Relaxed structures: ZrNi2In5

Biaxial strain was applied to ZrNi2In5 in the (001) plane. Positive strain is tensile. The atoms and the rest of the lattice relaxed, so that the only stress is the imposed one.

ZrNi2In5 (I4/mmm), relaxed in vdW-DF2 (VASP):
{"group": "I4/mmm", "cell": {"a": 4.543, "c": 16.493}, "sites": [["In", "2b", 0, 0, 0.5], ["In", "8g", 0, 0.5, 0.1487], ["Ni", "4e", 0, 0, 0.2391], ["Zr", "2a", 0, 0, 0]]}

ZrNi2In5 (I4/mmm), relaxed in AM05 (SIESTA):
{"group": "I4/mmm", "cell": {"a": 4.307, "c": 15.754}, "sites": [["In", "2b", 0, 0, 0.5], ["In", "8g", 0, 0.5, 0.1481], ["Ni", "4e", 0, 0, 0.2417], ["Zr", "2a", 0, 0, 0]]}

ZrNi2In5 (I4/mmm), +0.5% biaxial strain in the (001) plane, relaxed in r2SCAN (VASP):
{"group": "I4/mmm", "cell": {"a": 4.363, "c": 15.828}, "sites": [["In", "2b", 0, 0, 0.5], ["In", "8g", 0, 0.5, 0.149], ["Ni", "4e", 0, 0, 0.2407], ["Zr", "2a", 0, 0, 0]]}

ZrNi2In5 (I4/mmm), +0.5% biaxial strain in the (001) plane, relaxed in PBEsol (VASP):
{"group": "I4/mmm", "cell": {"a": 4.333, "c": 15.684}, "sites": [["In", "2b", 0, 0, 0.5], ["In", "8g", 0, 0.5, 0.1483], ["Ni", "4e", 0, 0, 0.241], ["Zr", "2a", 0, 0, 0]]}

ZrNi2In5 (I4/mmm), +0.5% biaxial strain in the (001) plane, relaxed in vdW-DF2 (VASP):
{"group": "I4/mmm", "cell": {"a": 4.566, "c": 16.416}, "sites": [["In", "2b", 0, 0, 0.5], ["In", "8g", 0, 0.5, 0.1488], ["Ni", "4e", 0, 0, 0.2383], ["Zr", "2a", 0, 0, 0]]}

ZrNi2In5 (I4/mmm), +0.5% biaxial strain in the (001) plane, relaxed in AM05 (SIESTA):
{"group": "I4/mmm", "cell": {"a": 4.329, "c": 15.68}, "sites": [["In", "2b", 0, 0, 0.5], ["In", "8g", 0, 0.5, 0.1482], ["Ni", "4e", 0, 0, 0.2411], ["Zr", "2a", 0, 0, 0]]}

ZrNi2In5 (I4/mmm), +1% biaxial strain in the (001) plane, relaxed in r2SCAN (VASP):
{"group": "I4/mmm", "cell": {"a": 4.385, "c": 15.753}, "sites": [["In", "2b", 0, 0, 0.5], ["In", "8g", 0, 0.5, 0.149], ["Ni", "4e", 0, 0, 0.2401], ["Zr", "2a", 0, 0, 0]]}

ZrNi2In5 (I4/mmm), +1% biaxial strain in the (001) plane, relaxed in PBEsol (VASP):
{"group": "I4/mmm", "cell": {"a": 4.355, "c": 15.608}, "sites": [["In", "2b", 0, 0, 0.5], ["In", "8g", 0, 0.5, 0.1484], ["Ni", "4e", 0, 0, 0.2404], ["Zr", "2a", 0, 0, 0]]}

ZrNi2In5 (I4/mmm), +1% biaxial strain in the (001) plane, relaxed in vdW-DF2 (VASP):
{"group": "I4/mmm", "cell": {"a": 4.588, "c": 16.34}, "sites": [["In", "2b", 0, 0, 0.5], ["In", "8g", 0, 0.5, 0.1487], ["Ni", "4e", 0, 0, 0.2373], ["Zr", "2a", 0, 0, 0]]}

ZrNi2In5 (I4/mmm), +1% biaxial strain in the (001) plane, relaxed in AM05 (SIESTA):
{"group": "I4/mmm", "cell": {"a": 4.351, "c": 15.601}, "sites": [["In", "2b", 0, 0, 0.5], ["In", "8g", 0, 0.5, 0.1482], ["Ni", "4e", 0, 0, 0.2405], ["Zr", "2a", 0, 0, 0]]}

ZrNi2In5 (I4/mmm), +1.5% biaxial strain in the (001) plane, relaxed in r2SCAN (VASP):
{"group": "I4/mmm", "cell": {"a": 4.407, "c": 15.679}, "sites": [["In", "2b", 0, 0, 0.5], ["In", "8g", 0, 0.5, 0.1491], ["Ni", "4e", 0, 0, 0.2394], ["Zr", "2a", 0, 0, 0]]}

ZrNi2In5 (I4/mmm), +1.5% biaxial strain in the (001) plane, relaxed in PBEsol (VASP):
{"group": "I4/mmm", "cell": {"a": 4.376, "c": 15.532}, "sites": [["In", "2b", 0, 0, 0.5], ["In", "8g", 0, 0.5, 0.1485], ["Ni", "4e", 0, 0, 0.2398], ["Zr", "2a", 0, 0, 0]]}

ZrNi2In5 (I4/mmm), +1.5% biaxial strain in the (001) plane, relaxed in vdW-DF2 (VASP):
{"group": "I4/mmm", "cell": {"a": 4.611, "c": 16.265}, "sites": [["In", "2b", 0, 0, 0.5], ["In", "8g", 0, 0.5, 0.1487], ["Ni", "4e", 0, 0, 0.2363], ["Zr", "2a", 0, 0, 0]]}

ZrNi2In5 (I4/mmm), +1.5% biaxial strain in the (001) plane, relaxed in AM05 (SIESTA):
{"group": "I4/mmm", "cell": {"a": 4.372, "c": 15.523}, "sites": [["In", "2b", 0, 0, 0.5], ["In", "8g", 0, 0.5, 0.1483], ["Ni", "4e", 0, 0, 0.2399], ["Zr", "2a", 0, 0, 0]]}

ZrNi2In5 (I4/mmm), +1.5% biaxial strain in the (001) plane, other dimensions held, relaxed in r2SCAN (VASP):
{"group": "I4/mmm", "cell": {"a": 4.407, "c": 15.9}, "sites": [["In", "2b", 0, 0, 0.5], ["In", "8g", 0, 0.5, 0.1495], ["Ni", "4e", 0, 0, 0.2398], ["Zr", "2a", 0, 0, 0]]}

ZrNi2In5 (I4/mmm), +1.5% biaxial strain in the (001) plane, other dimensions held, relaxed in PBEsol (VASP):
{"group": "I4/mmm", "cell": {"a": 4.376, "c": 15.758}, "sites": [["In", "2b", 0, 0, 0.5], ["In", "8g", 0, 0.5, 0.1488], ["Ni", "4e", 0, 0, 0.2401], ["Zr", "2a", 0, 0, 0]]}

ZrNi2In5 (I4/mmm), +1.5% biaxial strain in the (001) plane, other dimensions held, relaxed in vdW-DF2 (VASP):
{"group": "I4/mmm", "cell": {"a": 4.611, "c": 16.492}, "sites": [["In", "2b", 0, 0, 0.5], ["In", "8g", 0, 0.5, 0.1491], ["Ni", "4e", 0, 0, 0.2367], ["Zr", "2a", 0, 0, 0]]}

ZrNi2In5 (I4/mmm), +1.5% biaxial strain in the (001) plane, other dimensions held, relaxed in AM05 (SIESTA):
{"group": "I4/mmm", "cell": {"a": 4.372, "c": 15.752}, "sites": [["In", "2b", 0, 0, 0.5], ["In", "8g", 0, 0.5, 0.1487], ["Ni", "4e", 0, 0, 0.2402], ["Zr", "2a", 0, 0, 0]]}
